Computed properties of HfAgZn6 (P4/mmm)

HfAgZn6 was derived from TiAgZn6 (P4/mmm) by replacing Ti by Hf.

VASP relaxed the cell in r2SCAN, with PBE PAW potentials (Zn, Ag, Hf_pv), a 500 eV cutoff, Gaussian smearing of 0.1 eV. A copy was also relaxed with the machine-learned potential PET-MAD-S 1.6 and BEEF-vdW (VASP).

Computing times, on virtual CPUs of a shared AMD EPYC server
Method | k-points | One run
r2SCAN (VASP) | 9×9×5 | 4.2 min on 2 CPUs
BEEF-vdW (VASP) | 9×9×5 | 2.5 min on 1 CPU
PET-MAD-S 1.6 | n/a | under 1 s on 1 CPU
One run is the wall time to compute the 8-atom cell from scratch, at fixed geometry with those k-points, plus any analysis of its bands, orbitals and charges, which differs between methods.

BEEF-vdW is a GGA with nonlocal correlation for dispersion forces, fitted with surface chemistry in mind. The density of states is a broadened average over interpolated bands, and can be 20% or more from the value at the Fermi level itself.

Property | Method and value
Formation energy (eV/atom) | r2SCAN gives −0.102, PET-MAD-S 1.6 gives −0.130, BEEF-vdW gives −0.084
Volume per atom (Å³) | r2SCAN gives 15.39, PET-MAD-S 1.6 gives 15.41, BEEF-vdW gives 16.39
Bulk modulus (GPa) | PET-MAD-S 1.6 gives 96
Density of states at E_F (states/eV per atom) | r2SCAN gives 0.29, BEEF-vdW gives 0.34

It has no band gap in r2SCAN, and the states at the Fermi level are mainly Hf d and Zn p.

At 0 K, PET-MAD-S 1.6 finds no imaginary vibration in a supercell of 32 atoms.

data_HfAgZn6
_symmetry_space_group_name_H-M 'P4/mmm'
_symmetry_Int_Tables_number 123
_cell_length_a 4.151
_cell_length_b 4.151
_cell_length_c 7.146
_cell_angle_alpha 90
_cell_angle_beta 90
_cell_angle_gamma 90
loop_
_atom_site_label
_atom_site_fract_x
_atom_site_fract_y
_atom_site_fract_z
Hf1 0 0 0
Zn1 0.5 0.5 0
Zn2 0.5 0.5 0.5
Zn3 0 0.5 0.2584
Ag1 0 0 0.5